Crystal record: SrV2O6 (Fm-3m)

SrV2O6 was derived from CaTa2O6 (Fm-3m) by replacing Ta by V, then replacing Ca by Sr.

r2SCAN: meta-GGA DFT (VASP), gave the structure
HSEsol: hybrid DFT (VASP), at the r2SCAN geometry
PBE: plane-wave DFT (ABINIT), relaxed for itself
PET-MAD-S 1.6+D3(BJ): machine-learned potential, relaxed for itself

Computing times, on virtual CPUs of a shared server
Method | k-points | One run
r2SCAN (VASP) | 6×6×6 | not given
r2SCAN (GPAW) | 6×6×6 | 3.6 min on 8 CPUs
PBE (ABINIT) | 6×6×6 | not given
MS2 (GPAW) | 6×6×6 | 10 min on 2 CPUs
HSEsol (VASP) | 3×3×3 | not given
PET-MAD-S 1.6+D3(BJ) | n/a | under 1 s on 1 CPU
One run is the wall time to compute the 9-atom cell from scratch, at fixed geometry with those k-points, plus any analysis of its bands, orbitals and charges, which differs between methods.

A machine-learned potential finds that this structure, once disturbed, distorts and gains at least 83 meV per atom.

The crystal is cubic (Fm-3m). Its primitive cell in extended XYZ format, in Å:
9
Lattice="0 3.7396 3.7396 3.7396 0 3.7396 3.7396 3.7396 0" pbc="T T T"
O 1.87 1.87 3.74
O 0 1.87 1.87
O 1.87 1.87 0
O 1.87 3.74 1.87
O 3.74 1.87 1.87
O 1.87 0 1.87
Sr 3.74 3.74 3.74
V 5.609 5.609 5.609
V 1.87 1.87 1.87

At 0 K, PET-MAD-S 1.6+D3(BJ) finds it unstable, with imaginary vibration at the zone centre (down to 438i cm⁻¹).

Property | Method and value
Band gap (eV) | r2SCAN gives 0.19, HSEsol gives 0.81, PBE gives 0.03
Formation energy (eV/atom) | r2SCAN gives −2.669, PBE gives −2.402
Volume per atom (Å³) | r2SCAN gives 11.62, PBE gives 11.85, PET-MAD-S 1.6+D3(BJ) gives 11.48
Bulk modulus (GPa) | PET-MAD-S 1.6+D3(BJ) gives 209

The r2SCAN gap is so narrow that the bands may be crossed or inverted.